Trigonal CdZn5OTe5 from first principles

CdZn5OTe5 was derived from CdZn5STe5 (P3m1; itself made from ZnTe by substitution) by replacing S by O.

PBEsol: plane-wave DFT, gave the structure
SevenNet-l3i5: machine-learned potential, relaxed for itself
r2SCAN+D3(BJ): meta-GGA DFT, relaxed for itself

Computing times, on virtual CPUs of a shared Intel Xeon (Granite Rapids) server
Method | k-points | One run
PBEsol | 7×7×1 | 82 s on 1 CPU
r2SCAN+D3(BJ) | 7×7×1 | 48 s on 1 CPU
SevenNet-l3i5 | n/a | under 1 s on 1 CPU
One run is the wall time to compute the 12-atom cell from scratch, at fixed geometry with those k-points, plus any analysis of its bands, orbitals and charges, which differs between methods.

A machine-learned potential finds that this structure, once disturbed, distorts and gains at least 104 meV per atom. Spin-orbit coupling is left out of the properties listed below, though the crystal holds Te.

The crystal is trigonal (P3m1). Its primitive cell in POSCAR format:
CdZn5OTe5
1.0
4.2207 0 0
-2.1103 3.6552 0
0 0 20.334
O Zn Cd Te
1 5 1 5
Direct
0.3333 0.6667 0.1198
0.3333 0.6667 0.027
0.6667 0.3333 0.1307
0.6667 0.3333 0.5009
0.3333 0.6667 0.6755
0.6667 0.3333 0.8495
0.3333 0.6667 0.3188
0.6667 0.3333 0.2583
0.3333 0.6667 0.4555
0.6667 0.3333 0.6301
0.3333 0.6667 0.8048
0.6667 0.3333 0.979

Cd has 4 Te at 2.73 to 2.78 Å.

Band gap (eV): PBEsol gives 0.00, r2SCAN+D3(BJ) gives 0.28
Formation energy (eV/atom): PBEsol gives −0.385, SevenNet-l3i5 gives −0.453, r2SCAN+D3(BJ) gives −0.504
Volume per atom (Å³): PBEsol gives 26.14, SevenNet-l3i5 gives 27.75, r2SCAN+D3(BJ) gives 26.30

It has no band gap in PBEsol.

At 0 K, SevenNet-l3i5 finds it unstable, with imaginary vibration at the zone centre (down to 176i cm⁻¹).